Orthorhombic EuY4Ge2Si2 from first principles

The starting structure is that of Y5Si2Sb2 (Cmce), with the Y on one of its sites replaced by Eu, and Sb replaced by Ge.

VASP relaxed the atoms and the lattice in PBE+U, with PBE PAW potentials (Si, Ge_d, Y_sv, Eu), a 520 eV cutoff, Gaussian smearing of 0.1 eV, U = 6 eV on Eu f and 4×4×4 k-points along the computed cell's own vectors. The spins are collinear and spin–orbit coupling is left out, so no moment has an orbital part. An atom's moment is the part within a sphere round it, so the atoms' moments needn't add up to the cell's. In a test, a search of spin orders like the one below ended with antiparallel spins for three in four known antiferromagnets, and with parallel ones for seven in eight ferromagnets.

Computing times, on virtual CPUs of a shared Intel Xeon server
Method | k-points | Work | Runs | Total CPU time
PBE+U (VASP) | 4×4×4 | 1 cell of 18 atoms, relaxed | 5 | 39 h
A total includes any relaxation, mostly from another method's geometry, and further runs for band edges, spin states, other properties or references, whose cells and meshes can differ.

A machine-learned potential finds that the relaxed structure, once disturbed, distorts and gains about 5 meV per atom or more. The PBE+U formation energy is against the pure elements, each relaxed by the same method, and has no fitted corrections. In a test on known compounds, such values lay typically 0.05 eV per atom from measured enthalpies, and over 0.18 in one case of ten. It doesn't show whether the crystal is stable against other compounds.

The crystal is orthorhombic (Cmce). Its 18-atom cell in extended XYZ format, in Å:
18
Lattice="7.5008 -3.8645 0 7.5008 3.8645 0 0 0 7.6754" pbc="T T T"
Si 7.501 -0.868 2.992
Si 7.501 0.868 4.683
Si 7.501 -2.996 6.83
Si 7.501 2.996 0.846
Ge 3.154 0 3.838
Ge 11.848 0 3.838
Ge 4.347 0 0
Ge 10.655 0 0
Y 9.594 -2.491 1.313
Y 5.407 2.491 6.362
Y 5.407 -1.373 5.151
Y 5.407 1.373 2.525
Y 9.594 1.373 2.525
Y 9.594 -1.373 5.151
Y 9.594 2.491 6.362
Y 5.407 -2.491 1.313
Eu 0 0 3.838
Eu 7.501 0 0

Spin moments in μB, in the same order of atoms:
PBE+U: 0.00 0.00 0.00 0.00 −0.01 −0.01 0.01 0.01 0.01 0.01 −0.01 −0.01 −0.01 −0.01 0.01 0.01 6.72 −6.72

Property | Method and value
Net spin moment of the 18-atom cell | PBE+U gives 0.00 μB
Formation energy | PBE+U gives −0.729 eV/atom
Volume | PBE+U gives 24.72 Å³ per atom

In PBE+U the state given has antiparallel spins that cancel, and no gap or one of under 0.1 eV. Its spins started with sizes of 7 μB on Eu. The crystal was first relaxed from a start with parallel spins, and one other pattern of signs was then tried at that geometry. That lay 4 meV per atom of Eu below the first state, so it was relaxed in its turn and is the one given. The first had parallel spins, with a net moment of 14.26 μB for this cell. So small a difference leaves the true order open. The relaxation kept the symmetry of the atoms and their starting spins. Any distortions of under 0.02 Å were then averaged out.